Relaxed structures: TiSiO4

In TiSiO4 at 5 GPa, every Ti atom was replaced by Zr, Sn or Hf. Each began in the structure of TiSiO4, and the atoms and the lattice relaxed at 5 GPa within its symmetry.

ZrSiO4 (Cmmm), at 5 GPa, relaxed in PBEsol (VASP):
{"group": "Cmmm", "cell": {"a": 6.334, "b": 6.501, "c": 2.942}, "sites": [["O", "4g", 0.2232, 0.5, 0], ["O", "4j", 0, 0.1779, 0.5], ["Si", "2a", 0, 0, 0], ["Zr", "2c", 0, 0.5, 0.5]]}

SnSiO4 (Cmmm), at 5 GPa, relaxed in PBEsol (VASP):
{"group": "Cmmm", "cell": {"a": 6.234, "b": 6.384, "c": 2.941}, "sites": [["O", "4g", 0.2198, 0.5, 0], ["O", "4j", 0, 0.1774, 0.5], ["Si", "2a", 0, 0, 0], ["Sn", "2c", 0, 0.5, 0.5]]}

HfSiO4 (Cmmm), at 5 GPa, relaxed in PBEsol (VASP):
{"group": "Cmmm", "cell": {"a": 6.292, "b": 6.454, "c": 2.929}, "sites": [["Hf", "2c", 0, 0.5, 0.5], ["O", "4g", 0.2212, 0.5, 0], ["O", "4j", 0, 0.1791, 0.5], ["Si", "2a", 0, 0, 0]]}
